Cubic PdRh2Se4 from first principles

The starting structure is a calculated one, made by putting other elements into a structure from the Materials Project or the Crystallography Open Database and relaxing it with the learned potential PET-OMat.

How was it computed?
We optimised the atoms and lattice with plane-wave r2SCAN in our DFT code, keeping the symmetry. For comparison we relaxed it with PBEsol (our DFT code), the machine-learned potential SevenNet-l3i5 and the hybrid HSE06 (our DFT code).

Computing times, on virtual CPUs of a shared AMD EPYC server
Method | k-points | One run
r2SCAN (our DFT code) | 5×5×5 | 39 s on 1 CPU
r2SCAN (GPAW) | 5×5×5 | not given
PBEsol (our DFT code) | 5×5×5 | 21 s on 1 CPU
MS-PBEl (VASP) | 5×5×5 | not given
r2SCAN+rVV10 (our DFT code) | 5×5×5 | 34 s on 1 CPU
HSE06 (our DFT code) | 5×5×5 | 52 s on 8 CPUs
SevenNet-l3i5 | n/a | under 1 s on 1 CPU
One run is the wall time to compute the 14-atom cell from scratch, at fixed geometry with those k-points, plus any analysis of its bands, orbitals and charges, which differs between methods.

HSE06 tends to make a metal's bands too wide and its moments too large, so a GGA is often nearer to measurement. The density of states is a broadened average over interpolated bands, and can be 20% or more from the value at the Fermi level itself.

What does the calculation predict?
Property | r2SCAN | PBEsol | SevenNet-l3i5 | HSE06
Formation energy (eV/atom) | −0.476 | −0.417 | −0.399 | −0.569
Bulk modulus (GPa) | n/a | 116 | 83 | 107
Density of states within 0.4 eV of E_F (states/eV per atom) | 0.52 | 0.52 | n/a | 0.39
Shear modulus (GPa) | n/a | 23 | 12 | n/a

What is known of its stability?
At 0 K, PBEsol finds no imaginary vibration at the zone centre.

Where are the atoms?
The crystal is cubic (Fd-3m). Its primitive cell in extended XYZ format, in Å:
14
Lattice="0 5.1996 5.1996 5.1996 0 5.1996 5.1996 5.1996 0" pbc="T T T"
Se 9.218 9.218 9.218
Se 3.781 3.781 3.781
Se 3.781 6.618 6.618
Se 9.218 6.381 6.381
Se 6.381 6.381 9.218
Se 6.618 6.618 3.781
Se 6.618 3.781 6.618
Se 6.381 9.218 6.381
Rh 1.3 1.3 1.3
Rh 1.3 3.9 3.9
Rh 3.9 3.9 1.3
Rh 3.9 1.3 3.9
Pd 7.799 7.799 7.799
Pd 5.2 5.2 5.2